Relaxed structures: TiNbC2

One point defect at a time was put into TiNbC2: Ti vacancy; Ti-on-Nb antisite; B interstitial. The perfect cell has 32 atoms. Its lattice was held, and the atoms relaxed.

A neutral Ti vacancy in TiNbC2 (P4/mmm), 32-atom cell, relaxed in r2SCAN (VASP):
{"group": "I4/mmm", "cell": {"a": 8.833, "c": 8.815}, "sites": [["C", "4d", 0, 0.5, 0.25], ["C", "4e", 0, 0, 0.2586], ["C", "8f", 0.25, 0.25, 0.25], ["C", "8i", 0, 0.2604, 0], ["C", "8j", 0, 0.2495, 0.5], ["Nb", "16n", 0, 0.2474, 0.2467], ["Ti", "2b", 0, 0, 0.5], ["Ti", "4c", 0, 0.5, 0], ["Ti", "8h", 0.2481, 0.2481, 0]]}

A neutral Ti-on-Nb antisite in TiNbC2 (P4/mmm), 32-atom cell, relaxed in r2SCAN (VASP):
{"group": "I4/mmm", "cell": {"a": 8.833, "c": 8.815}, "sites": [["C", "4d", 0, 0.5, 0.25], ["C", "4e", 0, 0, 0.2483], ["C", "8f", 0.25, 0.25, 0.25], ["C", "8i", 0, 0.2475, 0], ["C", "8j", 0, 0.2502, 0.5], ["Nb", "2b", 0, 0, 0.5], ["Nb", "4c", 0, 0.5, 0], ["Nb", "8h", 0.2492, 0.2492, 0], ["Ti", "2a", 0, 0, 0], ["Ti", "16n", 0, 0.2492, 0.2494]]}

A neutral B interstitial in TiNbC2 (P4/mmm), 32-atom cell, relaxed in r2SCAN (VASP):
{"group": "Fmm2", "cell": {"a": 12.491, "b": 12.491, "c": 8.815}, "sites": [["B", "4a", 0, 0, 0.9937], ["C", "8c", 0, 0.1129, 0.8851], ["C", "8c", 0, 0.128, 0.3808], ["C", "8d", 0.1141, 0, 0.1124], ["C", "8d", 0.1286, 0, 0.6208], ["C", "16e", 0.1259, 0.246, 0.6287], ["C", "16e", 0.2462, 0.1253, 0.372], ["Nb", "8c", 0, 0.1219, 0.6255], ["Nb", "8c", 0, 0.1424, 0.1453], ["Nb", "16e", 0.2479, 0.1269, 0.1208], ["Ti", "8d", 0.1217, 0, 0.3753], ["Ti", "8d", 0.1433, 0, 0.8578], ["Ti", "16e", 0.1268, 0.2476, 0.8785]]}

A neutral B interstitial in TiNbC2 (P4/mmm), 32-atom cell, relaxed in PBEsol (VASP):
{"group": "Fmm2", "cell": {"a": 12.393, "b": 12.393, "c": 8.747}, "sites": [["B", "4a", 0, 0, 0.9928], ["C", "8c", 0, 0.113, 0.885], ["C", "8c", 0, 0.1281, 0.3813], ["C", "8d", 0.1142, 0, 0.1123], ["C", "8d", 0.1287, 0, 0.6206], ["C", "16e", 0.1261, 0.2457, 0.6288], ["C", "16e", 0.2458, 0.1255, 0.3718], ["Nb", "8c", 0, 0.1218, 0.6265], ["Nb", "8c", 0, 0.1421, 0.1449], ["Nb", "16e", 0.2475, 0.1266, 0.1208], ["Ti", "8d", 0.1214, 0, 0.3752], ["Ti", "8d", 0.1437, 0, 0.8577], ["Ti", "16e", 0.1266, 0.2476, 0.8786]]}
